Relaxed structures: MgSnO2

In MgSnO2, every Mg atom was replaced by Cu, Zn or Cd. Each began in the structure of MgSnO2, and the atoms and the lattice relaxed within its symmetry.

MgSnO2 (I4mm), relaxed in LDA (SIESTA):
{"group": "I4mm", "cell": {"a": 3.817, "c": 9.255}, "sites": [["Mg", "2a", 0, 0, 0.4192], ["O", "4b", 0, 0.5, 0.4893], ["Sn", "2a", 0, 0, 0.1022]]}

CuSnO2 (I4mm), spin-polarized, relaxed in PBE+D3(BJ) (VASP):
{"group": "I4mm", "cell": {"a": 3.844, "c": 8.495}, "sites": [["Cu", "2a", 0, 0, 0.4161], ["O", "4b", 0, 0.5, 0.4869], ["Sn", "2a", 0, 0, 0.1102]]}

CuSnO2 (I4mm), spin-polarized, relaxed in LDA (SIESTA):
{"group": "I4mm", "cell": {"a": 3.789, "c": 8.429}, "sites": [["Cu", "2a", 0, 0, 0.4174], ["O", "4b", 0, 0.5, 0.4849], ["Sn", "2a", 0, 0, 0.1127]]}

ZnSnO2 (I4mm), relaxed in LDA (SIESTA):
{"group": "I4mm", "cell": {"a": 3.771, "c": 8.821}, "sites": [["O", "4b", 0, 0.5, 0.4936], ["Sn", "2a", 0, 0, 0.1091], ["Zn", "2a", 0, 0, 0.4036]]}

CdSnO2 (I4mm), relaxed in LDA (SIESTA):
{"group": "I4mm", "cell": {"a": 3.854, "c": 9.558}, "sites": [["Cd", "2a", 0, 0, 0.3853], ["O", "4b", 0, 0.5, 0.0059], ["Sn", "2a", 0, 0, 0.1029]]}

CdSnO2 (I4mm), held on the lattice of MgSnO2, relaxed in LDA (SIESTA):
{"group": "I4mm", "cell": {"a": 3.817, "c": 9.255}, "sites": [["Cd", "2a", 0, 0, 0.3842], ["O", "4b", 0, 0.5, 0.006], ["Sn", "2a", 0, 0, 0.1037]]}
